Crystal record: Ba2LiSbO4 (P4/mmm)

Ba2LiSbO4 was built from Ba2CuInO4 (P4/mmm) by replacing Cu by Li, then replacing In by Sb.

Method
Structure relaxed by PBEsol in the program VASP. Relaxed separately: the machine-learned potential SevenNet-0.

Computing times, on virtual CPUs of a shared server
Method | k-points | One run
PBEsol (VASP) | 8×8×4 | 1.8 min on 1 CPU
SevenNet-0 | n/a | under 1 s on 1 CPU
One run is the wall time to compute the 8-atom cell from scratch, at fixed geometry with those k-points, plus any analysis of its bands, orbitals and charges, which differs between methods.

A machine-learned potential finds that this structure, once disturbed, distorts and gains at least 162 meV per atom. The density of states is a broadened average over interpolated bands, and can be 20% or more from the value at the Fermi level itself.

Properties
Method | Formation energy (eV/atom) | Volume per atom (Å³) | Density of states at E_F (states/eV per atom)
PBEsol | −1.917 | 18.73 | 0.44
SevenNet-0 | −1.891 | 19.56 | n/a

It has no band gap in PBEsol.

Stability
At 0 K, SevenNet-0 finds it unstable, with imaginary vibration at the zone centre (down to 75i cm⁻¹).

Structure
data_Ba2LiSbO4
_symmetry_space_group_name_H-M 'P4/mmm'
_symmetry_Int_Tables_number 123
_cell_length_a 4.27
_cell_length_b 4.27
_cell_length_c 8.218
_cell_angle_alpha 90
_cell_angle_beta 90
_cell_angle_gamma 90
loop_
_atom_site_label
_atom_site_fract_x
_atom_site_fract_y
_atom_site_fract_z
O1 0 0.5 0
O2 0 0 0.2749
Li1 0 0 0.5
Sb1 0 0 0
Ba1 0.5 0.5 0.23